Computed properties of Ti4TaPd3 (P4/mmm)

This crystal was derived from Ti4VPd3 (P4/mmm) by replacing V by Ta.

Method
Our DFT code relaxed the cell in r2SCAN, with our DFT code's soft PAW datasets, plane waves to 500 eV, Gaussian smearing of 0.1 eV. A copy was also relaxed with the hybrid HSE06 (our DFT code), PBEsol (our DFT code) and the machine-learned potential PET-MAD-S 1.6.

Computing times, on virtual CPUs of a shared AMD EPYC server
Method | k-points | One run
r2SCAN (our DFT code) | 12×12×3 | 46 s on 1 CPU
r2SCAN (GPAW) | 12×12×3 | not given
PBEsol (our DFT code) | 12×12×3 | 28 s on 1 CPU
r2SCAN-L (VASP) | 12×12×3 | not given
r2SCAN+SOC (our DFT code) | 12×12×3 | 55 s on 2 CPUs
HSE06 (our DFT code) | 10×10×3 | 37 s on 6 CPUs
HISS (our DFT code) | 10×10×3 | 34 s on 6 CPUs
PET-MAD-S 1.6 | n/a | under 1 s on 1 CPU
One run is the wall time to compute the 8-atom cell from scratch, at fixed geometry with those k-points, plus any analysis of its bands, orbitals and charges, which differs between methods.

HSE06 tends to make a metal's bands too wide and its moments too large, so a GGA is often nearer to measurement. The density of states is a broadened average over interpolated bands, and can be 20% or more from the value at the Fermi level itself. The k-mesh alone can make changes of about 3% in the density of states, so its trend here is hardly resolved.

Structure
The crystal is tetragonal (P4/mmm). Its primitive cell in POSCAR format:
Ti4TaPd3
1.0
2.8854 0 0
0 2.8854 0
0 0 15.3673
Ti Ta Pd
4 1 3
Direct
0 0 0.1347
0 0 0.8653
0 0 0.3782
0 0 0.6218
0.5 0.5 0
0.5 0.5 0.5
0.5 0.5 0.256
0.5 0.5 0.744

Stability
At 0 K, PBEsol finds no imaginary vibration at the zone centre.

Properties
Formation energy (eV/atom): r2SCAN gives −0.404, HSE06 gives −0.437, PBEsol gives −0.415, PET-MAD-S 1.6 gives −0.401
Volume per atom (Å³): r2SCAN gives 15.99, HSE06 gives 15.98, PBEsol gives 15.61, PET-MAD-S 1.6 gives 16.03
Bulk modulus (GPa): PBEsol gives 168, PET-MAD-S 1.6 gives 146
Density of states at E_F (states/eV per atom): r2SCAN gives 1.07, HSE06 gives 0.78, PBEsol gives 1.15
Shear modulus (GPa): PBEsol gives 46, PET-MAD-S 1.6 gives 38
Debye temperature from elasticity (K): PBEsol gives 301, PET-MAD-S 1.6 gives 273

It has no band gap in r2SCAN, and the states at the Fermi level are mainly Ti d. It has none in HSE06 or HISS either.